Orthorhombic BaSrAg2PSb from first principles

This crystal was modelled from Ba2Ag2AsSb (P-6m2) by replacing 50% of the Ba by Sr in an ordered pattern, then replacing As by P.

We optimised the atoms and lattice with plane-wave r2SCAN in VASP, keeping the symmetry. We then ran optPBE-vdW (VASP) on the result. For comparison we relaxed it with PBEsol (VASP) and the machine-learned potential SevenNet-0.

Computing times, on virtual CPUs of a shared Intel Xeon server
Method | k-points | One run
r2SCAN (VASP) | 7×7×7 | 5.4 min on 16 CPUs
PBEsol (VASP) | 7×7×7 | 2.3 min on 12 CPUs
optPBE-vdW (VASP) | 7×7×7 | 8.2 min on 4 CPUs
SevenNet-0 | n/a | under 1 s on 1 CPU
One run is the wall time to compute the 12-atom cell from scratch, at fixed geometry with those k-points, plus any analysis of its bands, orbitals and charges, which differs between methods.

The formation energy's elemental references include orthorhombic P. optPBE-vdW is a nonlocal van der Waals functional whose exchange was fitted to molecular dimers. The density of states is a broadened average over interpolated bands, and can be 20% or more from the value at the Fermi level itself.

The crystal is orthorhombic (Imm2). Its primitive cell in extended XYZ format, in Å:
12
Lattice="-4.6566 0 0 0 8.0718 0 2.3283 -4.0359 -8.8258" pbc="T T T"
P 0 -2.699 -8.795
P 0 5.373 -0.031
Ag 0 2.689 -0.017
Ag 0 2.689 -8.809
Ag 0 5.371 -4.413
Ag -2.328 1.354 -4.413
Sb -2.328 -1.373 -4.413
Sb 0 2.714 -4.413
Sr -2.328 4.054 -6.718
Sr -2.328 4.054 -2.108
Ba 0 -0.006 -6.74
Ba 0 -0.006 -2.086

Property | r2SCAN | PBEsol | SevenNet-0 | optPBE-vdW
Formation energy (eV/atom) | −0.852 | −0.738 | −0.747 | n/a
Volume per atom (Å³) | 27.64 | 26.52 | 28.37 | n/a
Bulk modulus (GPa) | n/a | n/a | 47 | n/a
Density of states within 0.4 eV of E_F (states/eV per atom) | 0.08 | 0.20 | n/a | 0.14

It has no band gap in r2SCAN.

At 0 K, SevenNet-0 finds no imaginary vibration in a supercell of 48 atoms.